Computed properties of Mn2CrGa3 (P4/mmm)

This crystal was built from Mn2FeAl3 (P4/mmm) by replacing Al by Ga, then replacing Fe by Cr.

How was it computed?
Structure relaxed by r2SCAN in the program VASP. Relaxed separately: PBEsol (VASP) and the machine-learned potential PET-OMat-S.

Computing times, on virtual CPUs of a shared AMD EPYC server
Method | k-points | One run
r2SCAN (VASP) | 11×11×2 | not given
PBEsol (VASP) | 11×11×2 | not given
PET-OMat-S | n/a | under 1 s on 1 CPU
PBEsol+DMFT (w2dynamics) | 12×12×2 | 9.5 min on 16 CPUs
One run is the wall time to compute the 12-atom cell from scratch, at fixed geometry with those k-points, plus any analysis of its bands, orbitals and charges, which differs between methods. DMFT's k-points and times are for primitive cells, which can have fewer atoms, and one run covers its bands and all the iterations of its loop.

r2SCAN tends to overstate a metal's moments. The formation energy's elemental references include antiferromagnetic fcc Mn. The density of states is a broadened average over interpolated bands, and can be 20% or more from the value at the Fermi level itself. Bulk Mn2CrGa3 was computed with one antiparallel order, which can lower its symmetry. At its relaxed geometry under PBEsol, the parallel order ends about 15 meV per magnetic atom lower, so the moment, gap and stability given are not the ground state's. That test may not hold for r2SCAN, which finds much larger moments.

Where are the atoms?
The crystal is tetragonal (P4/mmm). Its primitive cell in fractional coordinates:
a, b, c = 2.779, 2.779, 22.314 Å; α, β, γ = 90°, 90°, 90°
Ga 0.5 0.5 0.25
Ga 0.5 0.5 0.0849
Ga 0.5 0.5 0.4151
Ga 0.5 0.5 0.75
Ga 0.5 0.5 0.5847
Ga 0.5 0.5 0.9153
Mn 0 0 0.1677
Mn 0 0 0.3323
Mn 0 0 0.6666
Mn 0 0 0.8334
Cr 0 0 0.0007
Cr 0 0 0.4993

What does the calculation predict?
Formation energy (eV/atom): r2SCAN gives −0.144, PBEsol gives −0.052, PET-OMat-S gives −0.053
Spin moment per atom (μB): r2SCAN gives 0.56, PBEsol gives 0.18
Volume per atom (Å³): r2SCAN gives 14.36, PBEsol gives 12.85, PET-OMat-S gives 13.58
Bulk modulus (GPa): PET-OMat-S gives 93
Density of states within 0.4 eV of E_F (states/eV per atom): r2SCAN gives 0.50, PBEsol gives 0.77

It has no band gap in r2SCAN. Dynamical mean-field theory (PBEsol+DMFT in w2dynamics; U = 4.5 eV and J = 0.7 eV on Cr d; U = 6 eV and J = 0.76 eV on Mn d) describes the paramagnet at 600 K. Such results depend on U and J. The paramagnet is a bad metal, in which d electrons of Mn and Cr scatter too strongly to form quasiparticles, so it has no mass enhancement. It has unscreened d moments of up to 3.3 μB.

What is known of its stability?
At 0 K, PET-OMat-S finds no imaginary vibration at the zone centre.